Computed properties of Sc4Te (P-421c)

Sc4Te was derived from In4S (P-421c; itself made from Pd4Se by substitution) by replacing S by Te, then replacing In by Sc.

We optimised the atoms and lattice with plane-wave PBEsol in GPAW, keeping the symmetry. We then ran r2SCAN (VASP) on the result. For comparison we relaxed it with the machine-learned potential PET-OMat-S.

Computing times, on virtual CPUs of a shared server
Method | k-points | One run
PBEsol (GPAW) | 5×5×5 | 24 min on 2 CPUs
r2SCAN (VASP) | 5×5×5 | not given
PET-OMat-S | n/a | under 1 s on 1 CPU
One run is the wall time to compute the 10-atom cell from scratch, at fixed geometry with those k-points, plus any analysis of its bands, orbitals and charges, which differs between methods.

The cell's proportions changed by 22% as it relaxed. The density of states is a broadened average over interpolated bands, and can be 20% or more from the value at the Fermi level itself.

The crystal is tetragonal, P-421c (No. 114), with a = 5.958 Å, c = 6.721 Å. Its sites are Te 2a (0, 0, 0); Sc 8e (0.375, 0.246, 0.153).

Method | Formation energy (eV/atom) | Volume per atom (Å³) | Bulk modulus (GPa) | Density of states at E_F (states/eV per atom)
PBEsol | −0.422 | 23.86 | n/a | 0.99
PET-OMat-S | −0.373 | 24.97 | 56 | n/a
r2SCAN | n/a | n/a | n/a | 0.86

It has no band gap in PBEsol, and the states at the Fermi level are mainly Sc d.

At 0 K, PET-OMat-S finds no imaginary vibration in a supercell of 80 atoms.